Crystal record: Hf2Ta4SiGe3 (Amm2)

This crystal was derived from HfTa2Si2 (P4/mbm) by replacing 75% of the Si by Ge in an ordered pattern.

How was it computed?
We optimised the atoms and lattice with plane-wave r2SCAN in our DFT code, keeping the symmetry. For comparison we relaxed it with PBEsol (our DFT code) and the machine-learned potential PET-MAD-S 1.6.

Computing times, on virtual CPUs of a shared AMD EPYC server
Method | k-points | One run
r2SCAN (our DFT code) | 5×5×9 | 2.4 min on 1 CPU
PBEsol (our DFT code) | 5×5×9 | 82 s on 1 CPU
MS2 (GPAW) | 5×5×9 | not given
PET-MAD-S 1.6 | n/a | under 1 s on 1 CPU
One run is the wall time to compute the 10-atom cell from scratch, at fixed geometry with those k-points, plus any analysis of its bands, orbitals and charges, which differs between methods.

The density of states is a broadened average over interpolated bands, and can be 20% or more from the value at the Fermi level itself.

Where are the atoms?
The crystal is orthorhombic (Amm2). Its primitive cell in fractional coordinates:
a, b, c = 6.921, 6.921, 3.52 Å; α, β, γ = 90°, 90°, 89.89°
Ge 0.3702 0.8681 0
Ge 0.6319 0.1298 0
Ge 0.1283 0.3717 0
Si 0.8712 0.6288 0
Hf 0.9996 0.9981 0
Hf 0.5019 0.5004 0
Ta 0.1602 0.6696 0.5
Ta 0.8304 0.3398 0.5
Ta 0.3321 0.1679 0.5
Ta 0.6741 0.8259 0.5

What is known of its stability?
At 0 K, PBEsol finds no imaginary vibration at the zone centre.

What does the calculation predict?
Formation energy (eV/atom): r2SCAN gives −0.524, PBEsol gives −0.546, PET-MAD-S 1.6 gives −0.525
Volume per atom (Å³): r2SCAN gives 16.86, PBEsol gives 16.61, PET-MAD-S 1.6 gives 16.87
Bulk modulus (GPa): r2SCAN gives 188, PBEsol gives 189, PET-MAD-S 1.6 gives 160
Density of states within 0.4 eV of E_F (states/eV per atom): r2SCAN gives 0.29, PBEsol gives 0.33
Shear modulus (GPa): r2SCAN gives 115, PBEsol gives 113, PET-MAD-S 1.6 gives 90

It has no band gap in r2SCAN, and the states at the Fermi level are mainly Ta d and Hf d.